Relaxed structures: HfSn3S5Se3

One point defect at a time was put into HfSn3S5Se3: S vacancy (site 2 of 5); Se-on-S antisite (site 5 of 5); Se vacancy (next to 1 Hf and 2 Sn). The perfect cell has 36 atoms. Its lattice was held, and the atoms relaxed.

HfSn3S5Se3 (Pm), relaxed in r2SCAN+D3(BJ):
{"group": "Pm", "cell": {"a": 8.822, "b": 3.711, "c": 8.92, "beta": 93.29}, "sites": [["Hf", "1b", 0.7346, 0.5, 0.231], ["S", "1a", 0.4538, 0, 0.7913], ["S", "1a", 0.5417, 0, 0.2125], ["S", "1b", 0.2056, 0.5, 0.035], ["S", "1b", 0.3016, 0.5, 0.4672], ["S", "1b", 0.7961, 0.5, 0.961], ["Se", "1a", 0.037, 0, 0.7047], ["Se", "1a", 0.9553, 0, 0.2935], ["Se", "1b", 0.7156, 0.5, 0.5395], ["Sn", "1a", 0.0028, 0, 0.0041], ["Sn", "1a", 0.5017, 0, 0.5073], ["Sn", "1b", 0.2539, 0.5, 0.7529]]}

A neutral S vacancy (site 2 of 5) in HfSn3S5Se3 (Pm), 36-atom cell, relaxed in r2SCAN+D3(BJ):
35
Lattice="-0.3519 0 8.8147 8.9185 0 -0.1566 0 11.1322 0" pbc="T T T"
Sn 8.852 3.728 -0.14
Sn 8.852 7.404 -0.14
Se 6.251 0 0.197
Se 6.194 3.702 0.182
Se 6.194 7.43 0.182
S 0.218 1.874 1.795
S 0.164 5.566 1.839
S 0.218 9.258 1.795
Sn 6.626 1.874 2.069
Sn 6.576 5.566 2.097
Sn 6.626 9.258 2.069
S 4.057 1.795 2.534
S 4.041 5.566 2.501
S 4.057 9.338 2.534
S 6.881 3.7 3.836
S 6.881 7.432 3.836
S 6.984 0 3.85
Sn 4.548 0 4.261
Sn 4.326 3.718 4.291
Sn 4.326 7.414 4.291
S 1.708 3.643 4.814
S 1.708 7.489 4.814
Se 4.496 1.804 6.198
Se 4.54 5.566 6.227
Se 4.496 9.328 6.198
Hf 1.853 5.566 6.377
S 8.391 1.863 6.8
Hf 1.93 2.134 6.772
Hf 1.93 8.998 6.772
S 8.391 9.269 6.8
S 8.354 5.566 6.859
Se 2.29 0 8.292
Se 2.293 3.856 8.523
Se 2.293 7.276 8.523
Sn -0.35 0 8.795

A neutral S vacancy (site 2 of 5) in HfSn3S5Se3 (Pm), 36-atom cell, relaxed in rVV10:
35
Lattice="-0.531 0 8.829 8.9577 0 -0.3365 0 11.3691 0" pbc="T T T"
Sn 8.91 3.803 -0.309
Sn 8.91 7.566 -0.309
Se 6.19 3.776 0.007
Se 6.19 7.594 0.007
Se 6.23 0 0.05
S 0.25 1.919 1.854
S 0.19 5.685 1.88
S 0.25 9.45 1.854
Sn 6.642 1.911 1.959
Sn 6.58 5.685 1.977
Sn 6.642 9.458 1.959
S 3.987 1.838 2.416
S 3.976 5.685 2.415
S 3.987 9.532 2.416
S 6.966 0 3.793
S 6.887 3.786 3.761
S 6.887 7.583 3.761
Sn 4.468 0 4.158
Sn 4.289 3.79 4.223
Sn 4.289 7.579 4.223
S 1.555 3.739 4.745
S 1.555 7.63 4.745
Se 4.365 1.825 6.158
Se 4.446 5.685 6.208
Se 4.365 9.544 6.158
Hf 1.688 5.685 6.301
S 8.231 1.913 6.572
S 8.227 5.685 6.646
S 8.231 9.456 6.572
Hf 1.734 2.197 6.704
Hf 1.734 9.172 6.704
Se 2.17 0 8.193
Se 2.184 3.932 8.487
Se 2.184 7.438 8.487
Sn -0.51 0 8.819

A neutral Se-on-S antisite (site 5 of 5) in HfSn3S5Se3 (Pm), 36-atom cell, relaxed in r2SCAN+D3(BJ):
36
Lattice="-0.3519 0 8.8147 8.9185 0 -0.1566 0 11.1322 0" pbc="T T T"
Sn 0.036 0 0.028
Sn 0.036 3.717 0.018
Sn 0.036 7.416 0.018
Se 6.275 0 0.222
Se 6.269 3.712 0.209
Se 6.269 7.42 0.209
S 0.249 1.87 1.795
S 0.233 5.566 1.802
S 0.249 9.263 1.795
Sn 6.631 1.873 2.113
Sn 6.615 5.566 2.113
Sn 6.631 9.259 2.113
S 4.061 1.854 2.584
S 4.05 5.566 2.578
S 4.061 9.278 2.584
S 6.894 3.728 3.871
S 6.894 7.405 3.871
Se 7.002 0 3.988
Sn 4.345 3.71 4.335
Sn 4.345 7.422 4.335
Sn 4.323 0 4.356
S 1.703 0 4.74
S 1.695 3.709 4.738
S 1.695 7.423 4.738
Se 4.547 1.866 6.232
Se 4.553 5.566 6.214
Se 4.547 9.266 6.232
Hf 1.802 1.863 6.443
Hf 1.797 5.566 6.428
Hf 1.802 9.269 6.443
S 8.289 1.857 6.871
S 8.284 5.566 6.863
S 8.289 9.275 6.871
Se 2.28 0 8.373
Se 2.281 3.718 8.369
Se 2.281 7.414 8.369

A neutral Se-on-S antisite (site 5 of 5) in HfSn3S5Se3 (Pm), 36-atom cell, relaxed in rVV10:
36
Lattice="-0.531 0 8.829 8.9577 0 -0.3365 0 11.3691 0" pbc="T T T"
Se 6.271 0 0.037
Sn 0.08 3.797 0.044
Se 6.269 3.793 0.03
Sn 0.08 7.572 0.044
Se 6.269 7.576 0.03
Sn 0.076 0 0.051
S 0.262 1.909 1.853
S 0.25 5.685 1.865
S 0.262 9.46 1.853
Sn 6.62 1.913 1.981
Sn 6.611 5.685 1.987
Sn 6.62 9.456 1.981
S 3.982 1.899 2.463
S 3.978 5.685 2.462
S 3.982 9.471 2.463
S 6.888 3.807 3.779
S 6.888 7.562 3.779
Se 6.991 0 3.902
Sn 4.255 0 4.269
Sn 4.297 3.789 4.252
Sn 4.297 7.581 4.252
S 1.555 0 4.684
S 1.538 3.788 4.684
S 1.538 7.581 4.684
Se 4.436 1.905 6.198
Se 4.44 5.685 6.181
Se 4.436 9.464 6.198
Hf 1.625 1.908 6.372
Hf 1.618 5.685 6.353
Hf 1.625 9.461 6.372
S 8.165 1.898 6.668
S 8.158 5.685 6.665
S 8.165 9.471 6.668
Se 2.17 0 8.344
Se 2.173 3.798 8.34
Se 2.173 7.571 8.34

A neutral Se vacancy (next to 1 Hf and 2 Sn) in HfSn3S5Se3 (Pm), 36-atom cell, relaxed in r2SCAN+D3(BJ):
35
Lattice="-0.3519 0 8.8147 8.9185 0 -0.1566 0 11.1322 0" pbc="T T T"
Sn 0.018 3.745 0.04
Sn 0.018 11.098 0.04
Sn 0.06 7.421 0.058
Se 6.268 3.716 0.222
Se 6.268 11.127 0.222
Se 6.292 7.421 0.268
S 0.252 1.855 1.771
S 0.266 5.541 1.849
S 0.266 9.301 1.849
Sn 6.647 1.855 2.112
Sn 6.665 5.566 2.146
Sn 6.665 9.277 2.146
S 4.102 1.855 2.511
S 4.092 5.577 2.579
S 4.092 9.266 2.579
S 6.967 0.016 3.867
S 6.967 3.694 3.867
S 6.914 7.421 3.913
Sn 4.365 3.739 4.284
Sn 4.365 11.103 4.284
Sn 4.363 7.421 4.353
S 1.709 7.421 4.704
S 1.734 0.055 4.773
S 1.734 3.656 4.773
Se 4.536 5.594 6.275
Se 4.536 9.249 6.275
Hf 1.805 5.58 6.409
Hf 1.805 9.263 6.409
Hf 1.477 1.855 6.475
S 8.086 1.855 6.827
S 8.312 5.564 6.874
S 8.312 9.279 6.874
Se 2.274 0.064 8.301
Se 2.274 3.647 8.301
Se 2.284 7.421 8.346

A neutral Se vacancy (next to 1 Hf and 2 Sn) in HfSn3S5Se3 (Pm), 36-atom cell, relaxed in rVV10:
35
Lattice="-0.531 0 8.829 8.9577 0 -0.3365 0 11.3691 0" pbc="T T T"
Se 6.253 0.023 0.05
Sn 0.051 3.819 0.082
Se 6.253 3.767 0.05
Sn 0.144 7.579 0.1
Se 6.314 7.579 0.055
Sn 0.051 11.34 0.082
S 0.262 1.895 1.868
S 0.274 5.637 1.945
S 0.274 9.521 1.945
Sn 6.65 1.895 2.011
Sn 6.66 5.699 1.987
Sn 6.66 9.46 1.987
S 4.002 5.742 2.356
S 4.002 9.417 2.356
S 3.999 1.895 2.523
S 6.876 3.791 3.798
S 6.901 7.579 3.803
S 6.876 11.368 3.798
Sn 4.236 3.945 4.103
Sn 4.236 11.214 4.103
Sn 4.294 7.579 4.272
S 1.639 0.079 4.739
S 1.639 3.71 4.739
S 1.577 7.579 4.665
Se 4.435 5.641 6.249
Se 4.435 9.518 6.249
Hf 1.641 5.705 6.363
Hf 1.641 9.454 6.363
Hf 1.33 1.895 6.477
S 7.96 1.895 6.594
S 8.217 5.673 6.667
S 8.217 9.486 6.667
Se 2.174 0.062 8.301
Se 2.174 3.727 8.301
Se 2.245 7.579 8.286
